Ag2Sb8O21 (C2/m)

Ag2Sb8O21 was modelled from Ag2Ta8O21 (C2/m; itself made from Cu2Nb8O21 by substitution) by replacing Ta by Sb.

Structure relaxed by r2SCAN in the program VASP. Relaxed separately: the machine-learned potential SevenNet-l3i5.

Computing times, on virtual CPUs of a shared AMD EPYC server
Method | k-points | One run
r2SCAN (VASP) | 6×6×3 | 5.2 min on 16 CPUs
LAK (VASP) | 6×6×3 | 12 min on 8 CPUs
SevenNet-l3i5 | n/a | 2.3 s on 1 CPU
One run is the wall time to compute the 31-atom cell from scratch, at fixed geometry with those k-points, plus any analysis of its bands, orbitals and charges, which differs between methods.

A machine-learned potential finds that this structure, once disturbed, distorts and gains at least 33 meV per atom. The density of states is a broadened average over interpolated bands, and can be 20% or more from the value at the Fermi level itself.

Monoclinic, C2/m (No. 12), with a = 10.930 Å, b = 6.506 Å, c = 10.216 Å, β = 99.9°
O 4i (0.0539, 0, 0.3822), 4i (0.4034, 0, 0.3737), 2a (0, 0, 0), 8j (0.3477, 0.317, 0.1894), 8j (0.2301, 0.322, 0.3944), 4i (0.6718, 0, 0.0119), 4i (0.2012, 0, 0.2202), 8j (0.0454, 0.316, 0.1888)
Ag 4h (0, 0.257, 1/2)
Sb 4i (0.2386, 0, 0.4299), 4i (0.6993, 0, 0.2095), 4i (0.0065, 0, 0.1840), 4i (0.3819, 0, 0.1725)

At 0 K, SevenNet-l3i5 finds no imaginary vibration at the zone centre.

Formation energy (eV/atom): r2SCAN gives −1.256, SevenNet-l3i5 gives −1.061
Volume per atom (Å³): r2SCAN gives 11.54, SevenNet-l3i5 gives 12.04
Bulk modulus (GPa): SevenNet-l3i5 gives 168
Density of states within 0.4 eV of E_F (states/eV per atom): r2SCAN gives 0.16

It has no band gap in r2SCAN, and the states at the Fermi level are mainly Ag d and O p.